Relaxed structures: SrHgF4

In SrHgF4, every Hg atom was replaced by Ca or Ni. Each began in the structure of SrHgF4, and the atoms and the lattice relaxed within its symmetry.

SrHgF4 (Cmcm), unstable to distortion according to a learned potential, relaxed in r2SCAN (VASP):
{"group": "Cmcm", "cell": {"a": 4.159, "b": 17.533, "c": 6.017}, "sites": [["F", "4a", 0, 0, 0], ["F", "4c", 0, 0.3515, 0.25], ["F", "8f", 0, 0.1919, 0.0251], ["Hg", "4c", 0, 0.0918, 0.75], ["Sr", "4c", 0, 0.2963, 0.75]]}

SrHgF4 (Cmcm), unstable to distortion according to a learned potential, relaxed in PBEsol (VASP):
{"group": "Cmcm", "cell": {"a": 4.141, "b": 17.574, "c": 5.988}, "sites": [["F", "4a", 0, 0, 0], ["F", "4c", 0, 0.3531, 0.25], ["F", "8f", 0, 0.1926, 0.0249], ["Hg", "4c", 0, 0.0913, 0.75], ["Sr", "4c", 0, 0.2956, 0.75]]}

SrCaF4 (Cmcm), unstable to distortion according to a learned potential, relaxed in r2SCAN (VASP):
{"group": "Cmcm", "cell": {"a": 4.209, "b": 17.279, "c": 5.863}, "sites": [["Ca", "4c", 0, 0.091, 0.75], ["F", "4a", 0, 0, 0], ["F", "4c", 0, 0.367, 0.25], ["F", "8f", 0, 0.1919, 0.0176], ["Sr", "4c", 0, 0.3022, 0.75]]}

SrCaF4 (Cmcm), unstable to distortion according to a learned potential, relaxed in PBEsol (VASP):
{"group": "Cmcm", "cell": {"a": 4.171, "b": 17.298, "c": 5.854}, "sites": [["Ca", "4c", 0, 0.0899, 0.75], ["F", "4a", 0, 0, 0], ["F", "4c", 0, 0.3677, 0.25], ["F", "8f", 0, 0.1918, 0.0176], ["Sr", "4c", 0, 0.3004, 0.75]]}

SrNiF4 (Cmcm), spin-polarized, unstable to distortion according to a learned potential, relaxed in PBEsol (VASP):
{"group": "Cmcm", "cell": {"a": 4.064, "b": 14.616, "c": 5.458}, "sites": [["F", "4a", 0, 0, 0], ["F", "4c", 0, 0.3949, 0.25], ["F", "8f", 0, 0.19, 0.0035], ["Ni", "4c", 0, 0.0941, 0.75], ["Sr", "4c", 0, 0.3377, 0.75]]}

SrNiF4 (Cmcm), held on the lattice of SrHgF4, spin-polarized, relaxed in r2SCAN (VASP):
{"group": "Cmcm", "cell": {"a": 4.154, "b": 17.513, "c": 6.028}, "sites": [["F", "4a", 0, 0, 0], ["F", "4c", 0, 0.4033, 0.25], ["F", "8f", 0, 0.185, 0.503], ["Ni", "4c", 0, 0.0767, 0.75], ["Sr", "4c", 0, 0.3056, 0.75]]}

SrNiF4 (Cmcm), held on the lattice of SrHgF4, spin-polarized, relaxed in PBEsol (VASP):
{"group": "Cmcm", "cell": {"a": 4.14, "b": 17.573, "c": 5.99}, "sites": [["F", "4a", 0, 0, 0], ["F", "4c", 0, 0.4038, 0.25], ["F", "8f", 0, 0.1866, 0.0004], ["Ni", "4c", 0, 0.0747, 0.75], ["Sr", "4c", 0, 0.3022, 0.75]]}
